Relaxed structures: CuAlO2

Superlattices of CuAlO2 and CuScO2 were built with (0001) interfaces. Each has n planes of Al and then n of Sc, and n was varied. Each stands free: its atoms and lattice relaxed, so the two kinds of layer share one in-plane lattice. The two pure crystals are given unstrained, in the same structure.

Cu2ScAlO4 (R-3m), 1 + 1 superlattice, relaxed in PBEsol (VASP):
{"group": "R-3m", "cell": {"a": 3.028, "c": 34.089}, "sites": [["Al", "3b", 0, 0, 0.5], ["Cu", "6c", 0, 0, 0.2477], ["O", "6c", 0, 0, 0.1935], ["O", "6c", 0, 0, 0.3012], ["Sc", "3a", 0, 0, 0]]}

Cu2ScAlO4 (R-3m), 2 + 2 superlattice, relaxed in r2SCAN (VASP):
{"group": "R-3m", "cell": {"a": 3.031, "c": 68.539}, "sites": [["Al", "6c", 0, 0, 0.1263], ["Cu", "3a", 0, 0, 0], ["Cu", "3b", 0, 0, 0.5], ["Cu", "6c", 0, 0, 0.2475], ["O", "6c", 0, 0, 0.0268], ["O", "6c", 0, 0, 0.2204], ["O", "6c", 0, 0, 0.2743], ["O", "6c", 0, 0, 0.4729], ["Sc", "6c", 0, 0, 0.3763]]}

Cu2ScAlO4 (R-3m), 2 + 2 superlattice, relaxed in PBEsol (VASP):
{"group": "R-3m", "cell": {"a": 3.028, "c": 68.18}, "sites": [["Al", "6c", 0, 0, 0.3738], ["Cu", "3a", 0, 0, 0], ["Cu", "3b", 0, 0, 0.5], ["Cu", "6c", 0, 0, 0.2523], ["O", "6c", 0, 0, 0.0271], ["O", "6c", 0, 0, 0.2255], ["O", "6c", 0, 0, 0.2794], ["O", "6c", 0, 0, 0.4732], ["Sc", "6c", 0, 0, 0.1238]]}
